MoNi3 (Pm-3m)

This crystal was modelled from CrPt3 (Pm-3m) by replacing Cr by Mo, then replacing Pt by Ni.

Method
Our DFT code relaxed the cell in PBEsol, with our DFT code's soft PAW datasets, plane waves to 420 eV, Gaussian smearing of 0.1 eV. That geometry also served for the hybrid HSE06 (our DFT code) and SCAN+rVV10 (VASP). A copy was also relaxed with the machine-learned potential SevenNet-l3i5.

Computing times, on virtual CPUs of a shared AMD EPYC server
Method | k-points | One run
PBEsol (our DFT code) | 9×9×9 | 21 s on 1 CPU
SCAN+rVV10 (VASP) | 9×9×9 | not given
r2SCAN (GPAW) | 9×9×9 | not given
HSE06 (our DFT code) | 9×9×9 | 56 s on 6 CPUs
SevenNet-l3i5 | n/a | under 1 s on 1 CPU
PBEsol+DMFT (w2dynamics) | 10×10×10 | not given
One run is the wall time to compute the 4-atom cell from scratch, at fixed geometry with those k-points, plus any analysis of its bands, orbitals and charges, which differs between methods. DMFT's k-points and times are for primitive cells, which can have fewer atoms, and one run covers its bands and all the iterations of its loop.

HSE06 tends to make a metal's bands too wide and its moments too large, so a GGA is often nearer to measurement. SCAN+rVV10 is the meta-GGA SCAN with nonlocal correlation for dispersion forces. The density of states is a broadened average over interpolated bands, and can be 20% or more from the value at the Fermi level itself. The spins were started parallel, and another order may lie lower.

Structure
The crystal is cubic, Pm-3m (No. 221), with a = 3.593 Å. Its sites are Mo 1a (0, 0, 0); Ni 3c (0, 1/2, 1/2).

Properties
Property | PBEsol | HSE06 | SevenNet-l3i5 | SCAN+rVV10
Formation energy (eV/atom) | 0.079 | n/a | −0.016 | n/a
Spin moment per atom (μB) | 0.44 | 0.53 | n/a | 0.51
Volume per atom (Å³) | 11.60 | n/a | 11.90 | n/a
Bulk modulus (GPa) | 246 | n/a | 255 | n/a
Density of states within 0.4 eV of E_F (states/eV per atom) | 1.42 | 0.57 | n/a | 1.07
Shear modulus (GPa) | 83 | n/a | 58 | n/a

It has no band gap in PBEsol, and the states at the Fermi level are mainly Ni d and Mo d. It has none in HSE06 either. RPA@PBEsol in the program VASP has no result, as its orbitals don't keep the cell's spin state. Dynamical mean-field theory (PBEsol+DMFT in w2dynamics; U = 3.2 eV and J = 0.53 eV on Mo d; U = 8.5 eV and J = 0.93 eV on Ni d) describes the paramagnet at 600 K. Such results depend on U and J. The paramagnet is a Fermi liquid. It has a mass enhancement of 1.5 and unscreened d moments of up to 0.7 μB.

Experiment
A sample of this composition has been made, with a cell that fits Fm-3m (quoted by Müller et al., 2026).

Stability
At 0 K, SevenNet-l3i5 finds no imaginary vibration in a supercell of 32 atoms. In PBEsol it is unstable against its elements.